Relaxed structures: Ga2PN

In Ga2PN at 2 GPa, every Ga atom was replaced by B, Al or In. Each began in the structure of Ga2PN, and the atoms and the lattice relaxed at 2 GPa within its symmetry.

B2PN (P-4m2), at 2 GPa, relaxed in PBE:
{"group": "P-4m2", "cell": {"a": 2.897, "c": 4.144}, "sites": [["B", "2g", 0, 0.5, 0.2069], ["N", "1a", 0, 0, 0], ["P", "1c", 0.5, 0.5, 0.5]]}

Al2PN (P-4m2), at 2 GPa, relaxed in PBE:
{"group": "P-4m2", "cell": {"a": 3.484, "c": 4.887}, "sites": [["Al", "2g", 0, 0.5, 0.1953], ["N", "1a", 0, 0, 0], ["P", "1c", 0.5, 0.5, 0.5]]}

In2PN (P-4m2), at 2 GPa, relaxed in PBE:
{"group": "P-4m2", "cell": {"a": 3.866, "c": 5.447}, "sites": [["In", "2g", 0, 0.5, 0.2089], ["N", "1a", 0, 0, 0], ["P", "1c", 0.5, 0.5, 0.5]]}
